Relaxed structures: PuPd2Si2

Films of PuPd2Si2 with (100) faces were cut to different thicknesses. Each has the bulk's composition, and bare surfaces. The in-plane lattice was held at the bulk's, and all atoms relaxed.

PuPd2Si2 (I4/mmm), spin-polarized, not the ground state, relaxed in PBEsol (VASP):
{"group": "I4/mmm", "cell": {"a": 4.041, "c": 10.17}, "sites": [["Pd", "4d", 0, 0.5, 0.25], ["Pu", "2a", 0, 0, 0], ["Si", "4e", 0, 0, 0.3863]]}

PuPd2Si2 (I4/mmm), spin-polarized, not the ground state, relaxed in r2SCAN (VASP):
{"group": "I4/mmm", "cell": {"a": 4.129, "c": 10.087}, "sites": [["Pd", "4d", 0, 0.5, 0.25], ["Pu", "2a", 0, 0, 0], ["Si", "4e", 0, 0, 0.3846]]}

The (100) surface of PuPd2Si2 (I4/mmm), 4.0 Å film, spin-polarized, not the ground state, relaxed in PBEsol (VASP):
10
Lattice="10.1695 0 0 0 4.0405 0 0 0 15.0203" pbc="T T F"
Si 1.238 2.02 6.389
Si 8.932 2.02 6.389
Pd 2.47 0 6.589
Pd 7.7 0 6.589
Pu 5.085 2.02 6.859
Pu 0 0 8.161
Pd 2.615 2.02 8.431
Pd 7.555 2.02 8.431
Si 3.847 0 8.631
Si 6.322 0 8.631

The (100) surface of PuPd2Si2 (I4/mmm), 4.0 Å film, spin-polarized, not the ground state, relaxed in r2SCAN (VASP):
10
Lattice="10.0877 0 0 0 4.1287 0 0 0 15.0203" pbc="T T F"
Si 1.206 2.064 6.351
Si 8.881 2.064 6.351
Pd 2.396 0 6.618
Pd 7.692 0 6.618
Pu 5.044 2.064 6.758
Pu 0 0 8.263
Pd 2.648 2.064 8.403
Pd 7.44 2.064 8.403
Si 3.837 0 8.669
Si 6.25 0 8.669

The (100) surface of PuPd2Si2 (I4/mmm), 6.1 Å film, spin-polarized, not the ground state, relaxed in PBEsol (VASP):
15
Lattice="10.1695 0 0 0 4.0405 0 0 0 17.0405" pbc="T T F"
Si 1.203 2.02 6.45
Si 8.966 2.02 6.45
Pd 2.438 0 6.618
Pd 7.731 0 6.618
Pu 5.085 2.02 6.589
Pu 0 0 8.52
Si 3.915 0 8.52
Si 6.255 0 8.52
Pd 2.551 2.02 8.52
Pd 7.619 2.02 8.52
Pd 2.438 0 10.423
Pd 7.731 0 10.423
Pu 5.085 2.02 10.451
Si 1.203 2.02 10.59
Si 8.966 2.02 10.59

The (100) surface of PuPd2Si2 (I4/mmm), 8.1 Å film, spin-polarized, not the ground state, relaxed in PBEsol (VASP):
20
Lattice="10.1695 0 0 0 4.0405 0 0 0 19.0608" pbc="T T F"
Si 1.215 2.02 6.425
Si 8.955 2.02 6.425
Pd 2.446 0 6.624
Pd 7.724 0 6.624
Pu 5.085 2.02 6.619
Pu 0 0 8.433
Si 3.922 0 8.539
Si 6.247 0 8.539
Pd 2.557 2.02 8.522
Pd 7.612 2.02 8.522
Pd 2.527 0 10.538
Pd 7.642 0 10.538
Si 1.162 2.02 10.522
Si 9.007 2.02 10.522
Pu 5.085 2.02 10.627
Pu 0 0 12.441
Pd 2.639 2.02 12.437
Pd 7.53 2.02 12.437
Si 3.87 0 12.636
Si 6.299 0 12.636
